Relaxed structures: RbK2SbBr6

One point defect at a time was put into RbK2SbBr6: K vacancy (site 1 of 2); Rb vacancy; Sb vacancy. The perfect cell has 40 atoms. Its lattice was held, and the atoms relaxed.

RbK2SbBr6 (R3), relaxed in r2SCAN:
{"group": "R3", "cell": {"a": 8.138, "c": 20.927}, "sites": [["Br", "9b", 0.0033, 0.7314, 0.5943], ["Br", "9b", 0.0553, 0.3524, 0.1054], ["K", "3a", 0, 0, 0.2029], ["K", "3a", 0, 0, 0.7177], ["Rb", "3a", 0, 0, 0.9998], ["Sb", "3a", 0, 0, 0.5118]]}

RbK2SbBr6 (R3), relaxed in r2SCAN+D3(BJ):
{"group": "R3", "cell": {"a": 8.1, "c": 20.504}, "sites": [["Br", "9b", 0.0184, 0.3885, 0.2293], ["Br", "9b", 0.0624, 0.6671, 0.0712], ["K", "3a", 0, 0, 0.2803], ["K", "3a", 0, 0, 0.7968], ["Rb", "3a", 0, 0, 0.0018], ["Sb", "3a", 0, 0, 0.4885]]}

A neutral K vacancy (site 1 of 2) in RbK2SbBr6 (R3), 40-atom cell, spin-polarized, relaxed in r2SCAN:
{"group": "R3", "cell": {"a": 16.276, "c": 20.927}, "sites": [["Br", "9b", 0.0039, 0.6394, 0.4087], ["Br", "9b", 0.0053, 0.1383, 0.4038], ["Br", "9b", 0.0327, 0.3552, 0.8942], ["Br", "9b", 0.0366, 0.2002, 0.7489], ["Br", "9b", 0.0385, 0.8327, 0.9045], ["Br", "9b", 0.1474, 0.6677, 0.8925], ["Br", "9b", 0.1593, 0.1379, 0.5577], ["Br", "9b", 0.1776, 0.4745, 0.7347], ["K", "3a", 0, 0, 0.2811], ["K", "9b", 0.0029, 0.4972, 0.7917], ["K", "9b", 0.0074, 0.5023, 0.2843], ["Rb", "3a", 0, 0, 0.9766], ["Rb", "9b", 0.1679, 0.3413, 0.335], ["Sb", "3a", 0, 0, 0.4856], ["Sb", "9b", 0.1658, 0.8275, 0.8221]]}

A neutral K vacancy (site 1 of 2) in RbK2SbBr6 (R3), 40-atom cell, spin-polarized, relaxed in PBEsol:
{"group": "R3", "cell": {"a": 16.137, "c": 20.757}, "sites": [["Br", "9b", 0.0035, 0.6391, 0.4082], ["Br", "9b", 0.0056, 0.1385, 0.4035], ["Br", "9b", 0.033, 0.3567, 0.8941], ["Br", "9b", 0.0362, 0.2008, 0.7483], ["Br", "9b", 0.04, 0.8332, 0.9063], ["Br", "9b", 0.1473, 0.6671, 0.8919], ["Br", "9b", 0.1598, 0.1377, 0.5577], ["Br", "9b", 0.1782, 0.4751, 0.7347], ["K", "3a", 0, 0, 0.2815], ["K", "9b", 0.0026, 0.4971, 0.7909], ["K", "9b", 0.0073, 0.5025, 0.2846], ["Rb", "3a", 0, 0, 0.9762], ["Rb", "9b", 0.1683, 0.3412, 0.3353], ["Sb", "3a", 0, 0, 0.4862], ["Sb", "9b", 0.1669, 0.8274, 0.8224]]}

A neutral K vacancy (site 1 of 2) in RbK2SbBr6 (R3), 40-atom cell, spin-polarized, relaxed in r2SCAN+D3(BJ):
{"group": "R3", "cell": {"a": 16.199, "c": 20.504}, "sites": [["Br", "9b", 0.0003, 0.8124, 0.2274], ["Br", "9b", 0.0038, 0.6409, 0.4082], ["Br", "9b", 0.0043, 0.1383, 0.4013], ["Br", "9b", 0.0325, 0.3549, 0.8954], ["Br", "9b", 0.0377, 0.8309, 0.9077], ["Br", "9b", 0.0377, 0.1963, 0.7493], ["Br", "9b", 0.1599, 0.138, 0.5577], ["Br", "9b", 0.1783, 0.4745, 0.7338], ["K", "3a", 0, 0, 0.2778], ["K", "9b", 0.0033, 0.4965, 0.7901], ["K", "9b", 0.0089, 0.5026, 0.2828], ["Rb", "3a", 0, 0, 0.9752], ["Rb", "9b", 0.1677, 0.3436, 0.3367], ["Sb", "3a", 0, 0, 0.4845], ["Sb", "9b", 0.1643, 0.8264, 0.8229]]}

A neutral Rb vacancy in RbK2SbBr6 (R3), 40-atom cell, spin-polarized, relaxed in r2SCAN:
{"group": "R3", "cell": {"a": 16.276, "c": 20.927}, "sites": [["Br", "9b", 0.0006, 0.1359, 0.4004], ["Br", "9b", 0.0138, 0.6454, 0.4123], ["Br", "9b", 0.0251, 0.3511, 0.8897], ["Br", "9b", 0.033, 0.1961, 0.7423], ["Br", "9b", 0.0459, 0.8556, 0.9054], ["Br", "9b", 0.146, 0.677, 0.8952], ["Br", "9b", 0.1582, 0.1418, 0.5548], ["Br", "9b", 0.1831, 0.4729, 0.7401], ["K", "3a", 0, 0, 0.2769], ["K", "3a", 0, 0, 0.82], ["K", "9b", 0.0068, 0.5026, 0.7885], ["K", "9b", 0.1647, 0.8255, 0.6166], ["Rb", "9b", 0.1656, 0.3387, 0.3304], ["Sb", "3a", 0, 0, 0.4831], ["Sb", "9b", 0.1668, 0.8326, 0.8222]]}

A neutral Rb vacancy in RbK2SbBr6 (R3), 40-atom cell, spin-polarized, relaxed in PBEsol:
{"group": "R3", "cell": {"a": 16.137, "c": 20.757}, "sites": [["Br", "9b", 0.0003, 0.1357, 0.4001], ["Br", "9b", 0.0132, 0.6448, 0.4116], ["Br", "9b", 0.0247, 0.3514, 0.8897], ["Br", "9b", 0.0329, 0.1956, 0.7421], ["Br", "9b", 0.0464, 0.856, 0.9058], ["Br", "9b", 0.1456, 0.6765, 0.8951], ["Br", "9b", 0.1587, 0.1416, 0.5548], ["Br", "9b", 0.1822, 0.4729, 0.7396], ["K", "3a", 0, 0, 0.2771], ["K", "3a", 0, 0, 0.8204], ["K", "9b", 0.0065, 0.5026, 0.7884], ["K", "9b", 0.1646, 0.8253, 0.6169], ["Rb", "9b", 0.1655, 0.3386, 0.331], ["Sb", "3a", 0, 0, 0.4836], ["Sb", "9b", 0.1671, 0.3345, 0.8224]]}

A neutral Rb vacancy in RbK2SbBr6 (R3), 40-atom cell, spin-polarized, relaxed in r2SCAN+D3(BJ):
{"group": "R3", "cell": {"a": 16.199, "c": 20.504}, "sites": [["Br", "9b", 0.0151, 0.7008, 0.7494], ["Br", "9b", 0.0203, 0.3483, 0.8875], ["Br", "9b", 0.0354, 0.1931, 0.7413], ["Br", "9b", 0.0503, 0.8603, 0.9126], ["Br", "9b", 0.1369, 0.0012, 0.3965], ["Br", "9b", 0.1436, 0.677, 0.8983], ["Br", "9b", 0.159, 0.1417, 0.5534], ["Br", "9b", 0.1886, 0.4737, 0.7398], ["K", "3a", 0, 0, 0.2716], ["K", "3a", 0, 0, 0.8238], ["K", "9b", 0.0098, 0.5039, 0.784], ["K", "9b", 0.1605, 0.8221, 0.615], ["Rb", "9b", 0.1639, 0.3411, 0.3305], ["Sb", "3a", 0, 0, 0.4807], ["Sb", "9b", 0.0009, 0.5015, 0.4907]]}

A neutral Sb vacancy in RbK2SbBr6 (R3), 40-atom cell, spin-polarized, relaxed in r2SCAN:
{"group": "R3", "cell": {"a": 16.276, "c": 20.927}, "sites": [["Br", "9b", 0.0134, 0.6975, 0.7398], ["Br", "9b", 0.0229, 0.8463, 0.8953], ["Br", "9b", 0.0245, 0.3407, 0.8857], ["Br", "9b", 0.0314, 0.1932, 0.7367], ["Br", "9b", 0.1588, 0.0372, 0.4271], ["Br", "9b", 0.1627, 0.6861, 0.8993], ["Br", "9b", 0.1755, 0.4584, 0.7282], ["Br", "9b", 0.1795, 0.1126, 0.5546], ["K", "3a", 0, 0, 0.3105], ["K", "3a", 0, 0, 0.8015], ["K", "9b", 0.0265, 0.5256, 0.273], ["K", "9b", 0.0383, 0.5229, 0.7948], ["Rb", "3a", 0, 0, 0.998], ["Rb", "9b", 0.0243, 0.4924, 0.0055], ["Sb", "9b", 0.0071, 0.5068, 0.4853]]}

A neutral Sb vacancy in RbK2SbBr6 (R3), 40-atom cell, spin-polarized, relaxed in PBEsol:
{"group": "R3", "cell": {"a": 16.137, "c": 20.757}, "sites": [["Br", "9b", 0.0112, 0.6901, 0.7392], ["Br", "9b", 0.0166, 0.8395, 0.894], ["Br", "9b", 0.0304, 0.3414, 0.8871], ["Br", "9b", 0.0379, 0.193, 0.7355], ["Br", "9b", 0.15, 0.0153, 0.4329], ["Br", "9b", 0.1567, 0.6795, 0.8976], ["Br", "9b", 0.1726, 0.0939, 0.5581], ["Br", "9b", 0.1762, 0.4572, 0.7272], ["K", "3a", 0, 0, 0.3122], ["K", "3a", 0, 0, 0.8033], ["K", "9b", 0.0312, 0.5121, 0.7942], ["K", "9b", 0.035, 0.5268, 0.2685], ["Rb", "3a", 0, 0, 0.9972], ["Rb", "9b", 0.0155, 0.4864, 0.0051], ["Sb", "9b", 0.0051, 0.5116, 0.485]]}

A neutral Sb vacancy in RbK2SbBr6 (R3), 40-atom cell, spin-polarized, relaxed in r2SCAN+D3(BJ):
{"group": "R3", "cell": {"a": 16.199, "c": 20.504}, "sites": [["Br", "9b", 0.0116, 0.6971, 0.7391], ["Br", "9b", 0.0224, 0.3392, 0.8855], ["Br", "9b", 0.0229, 0.8454, 0.8986], ["Br", "9b", 0.0302, 0.1895, 0.7358], ["Br", "9b", 0.1588, 0.0403, 0.426], ["Br", "9b", 0.1639, 0.6866, 0.8995], ["Br", "9b", 0.1715, 0.4548, 0.7251], ["Br", "9b", 0.1779, 0.1087, 0.5575], ["K", "3a", 0, 0, 0.3087], ["K", "3a", 0, 0, 0.8051], ["K", "9b", 0.0308, 0.5286, 0.2702], ["K", "9b", 0.0385, 0.5233, 0.7939], ["Rb", "3a", 0, 0, 0.0022], ["Rb", "9b", 0.0266, 0.4915, 0.007], ["Sb", "9b", 0.0088, 0.5073, 0.4851]]}
